Relaxed structures: SrAgBi

In SrAgBi, every Ag atom was replaced by In or Au. Each began in the structure of SrAgBi, and the atoms and the lattice relaxed within its symmetry.

SrAgBi (P63/mmc), unstable to distortion according to a learned potential, relaxed in PBEsol (SIESTA):
{"group": "P6_3/mmc", "cell": {"a": 4.89, "c": 8.489}, "sites": [["Ag", "2c", "1/3", "2/3", 0.25], ["Bi", "2d", "1/3", "2/3", 0.75], ["Sr", "2a", 0, 0, 0]]}

SrInBi (P63/mmc), unstable to distortion according to a learned potential, relaxed in PBEsol (SIESTA):
{"group": "P6_3/mmc", "cell": {"a": 5.49, "c": 7.416}, "sites": [["Bi", "2d", "1/3", "2/3", 0.75], ["In", "2c", "1/3", "2/3", 0.25], ["Sr", "2a", 0, 0, 0]]}

SrAuBi (P63/mmc), relaxed in PBE (GPAW):
{"group": "P6_3/mmc", "cell": {"a": 4.897, "c": 8.908}, "sites": [["Au", "2c", "1/3", "2/3", 0.25], ["Bi", "2d", "1/3", "2/3", 0.75], ["Sr", "2a", 0, 0, 0]]}

SrAuBi (P63/mmc), relaxed in PBEsol (SIESTA):
{"group": "P6_3/mmc", "cell": {"a": 4.861, "c": 8.574}, "sites": [["Au", "2c", "1/3", "2/3", 0.25], ["Bi", "2d", "1/3", "2/3", 0.75], ["Sr", "2a", 0, 0, 0]]}

SrInBi (P63/mmc), held on the lattice of SrAgBi, relaxed in PBE (GPAW):
{"group": "P6_3/mmc", "cell": {"a": 4.941, "c": 8.78}, "sites": [["Bi", "2d", "1/3", "2/3", 0.75], ["In", "2c", "1/3", "2/3", 0.25], ["Sr", "2a", 0, 0, 0]]}

SrInBi (P63/mmc), held on the lattice of SrAgBi, relaxed in PBEsol (SIESTA):
{"group": "P6_3/mmc", "cell": {"a": 4.892, "c": 8.474}, "sites": [["Bi", "2d", "1/3", "2/3", 0.75], ["In", "2c", "1/3", "2/3", 0.25], ["Sr", "2a", 0, 0, 0]]}
